Relaxed structures: YNbO4

In YNbO4, every Y atom was replaced by Al, Sc, La or Lu. Each began in the structure of YNbO4, and the atoms and the lattice relaxed within its symmetry.

YNbO4 (P-4m2), unstable to distortion according to a learned potential, relaxed in PBE (SIESTA):
{"group": "P-4m2", "cell": {"a": 3.602, "c": 5.447}, "sites": [["Nb", "1a", 0, 0, 0], ["O", "2g", 0, 0.5, 0.2738], ["O", "2g", 0, 0.5, 0.8284], ["Y", "1c", 0.5, 0.5, 0.5]]}

AlNbO4 (P-4m2), unstable to distortion according to a learned potential, relaxed in PBE (SIESTA):
{"group": "P-4m2", "cell": {"a": 3.417, "c": 5.192}, "sites": [["Al", "1c", 0.5, 0.5, 0.5], ["Nb", "1a", 0, 0, 0], ["O", "2g", 0, 0.5, 0.3298], ["O", "2g", 0, 0.5, 0.8309]]}

LaNbO4 (P-4m2), unstable to distortion according to a learned potential, relaxed in PBE (SIESTA):
{"group": "P-4m2", "cell": {"a": 3.657, "c": 5.779}, "sites": [["La", "1c", 0.5, 0.5, 0.5], ["Nb", "1a", 0, 0, 0], ["O", "2g", 0, 0.5, 0.2581], ["O", "2g", 0, 0.5, 0.841]]}

LuNbO4 (P-4m2), unstable to distortion according to a learned potential, relaxed in PBE (SIESTA):
{"group": "P-4m2", "cell": {"a": 3.582, "c": 5.403}, "sites": [["Lu", "1c", 0.5, 0.5, 0.5], ["Nb", "1a", 0, 0, 0], ["O", "2g", 0, 0.5, 0.2797], ["O", "2g", 0, 0.5, 0.8284]]}

LaNbO4 (P-4m2), held on the lattice of YNbO4, relaxed in PBE (SIESTA):
{"group": "P-4m2", "cell": {"a": 3.602, "c": 5.448}, "sites": [["La", "1c", 0.5, 0.5, 0.5], ["Nb", "1a", 0, 0, 0], ["O", "2g", 0, 0.5, 0.2406], ["O", "2g", 0, 0.5, 0.8144]]}
